Relaxed structures: PtSi

The crystal structure of PtSi was changed from Pnma to CsCl type, rocksalt, NiAs type or wurtzite. The composition was held, and the atoms and the lattice relaxed within each structure's symmetry.

PtSi (Fm-3m), unstable to distortion according to a learned potential, relaxed in PBE (VASP):
{"group": "Fm-3m", "cell": {"a": 5.05}, "sites": [["Pt", "4a", 0, 0, 0], ["Si", "4b", 0, 0, 0.5]]}

PtSi (P63/mmc), unstable to distortion according to a learned potential, relaxed in PBE (VASP):
{"group": "P6_3/mmc", "cell": {"a": 3.739, "c": 5.329}, "sites": [["Pt", "2a", 0, 0, 0], ["Si", "2c", "1/3", "2/3", 0.25]]}

PtSi (P63mc), unstable to distortion according to a learned potential, relaxed in PBE (VASP):
{"group": "P6_3mc", "cell": {"a": 3.592, "c": 6.995}, "sites": [["Pt", "2b", "1/3", "2/3", 0.0161], ["Si", "2b", "1/3", "2/3", 0.3599]]}
